Monoclinic Y4Si3GeO14 from first principles

This crystal was modelled from Y2Si2O7 (P21/m) by replacing 25% of the Si by Ge in an ordered pattern.

We optimised the atoms and lattice with plane-wave r2SCAN in our DFT code, keeping the symmetry. We then ran the hybrid HSE06 (VASP) on the result. For comparison we relaxed it with PBEsol (our DFT code).

Computing times, on virtual CPUs of a shared AMD EPYC server
Method | k-points | One run
r2SCAN (our DFT code) | 4×3×3 | 68 s on 1 CPU
PBEsol (our DFT code) | 4×3×3 | 48 s on 1 CPU
HSE06 (VASP) | 2×2×2 | not given
DD-RSH-CAM (our DFT code) | 2×2×2 | 77 s on 1 CPU
One run is the wall time to compute the 22-atom cell from scratch, at fixed geometry with those k-points, plus any analysis of its bands, orbitals and charges, which differs between methods. One run of DD-RSH-CAM (our DFT code) leaves out the run for its permittivity.

Property | r2SCAN | HSE06 | PBEsol
Band gap (eV) | 5.34 | 6.48 | 4.55
Formation energy (eV/atom) | −3.331 | n/a | −3.131
Volume per atom (Å³) | 13.07 | n/a | 12.95
Mean static permittivity | 9.5 | n/a | 10.1

In r2SCAN the gap is indirect; the valence edge is mainly O p; the conduction edge is mainly Y s and O s. The hybrid DD-RSH-CAM in our DFT code disagrees on the band gap, giving 8.54 eV.

At 0 K, r2SCAN finds no imaginary vibration at the zone centre. Its r2SCAN energy of mixing from Y2Si2O7 and Y2Ge2O7 in the P21/m structure is +4 meV/atom.

Monoclinic, Pm (No. 6), with a = 5.075 Å, b = 8.105 Å, c = 7.397 Å, β = 109.1°
O 1b (0.435, 1/2, 0.185), 1a (0.571, 0, 0.818), 1b (0.906, 1/2, 0.695), 1a (0.072, 0, 0.313), 1b (0.998, 1/2, 0.326), 1a (0.010, 0, 0.665), 2c (0.216, 0.164, 0.966), 2c (0.781, 0.334, 0.031), 2c (0.331, 0.316, 0.593), 2c (0.671, 0.169, 0.407)
Ge 1b (0.154, 1/2, 0.582)
Si 1a (0.849, 0, 0.427), 1b (0.716, 1/2, 0.129), 1a (0.286, 0, 0.867)
Y 2c (0.233, 0.258, 0.251), 2c (0.769, 0.237, 0.750)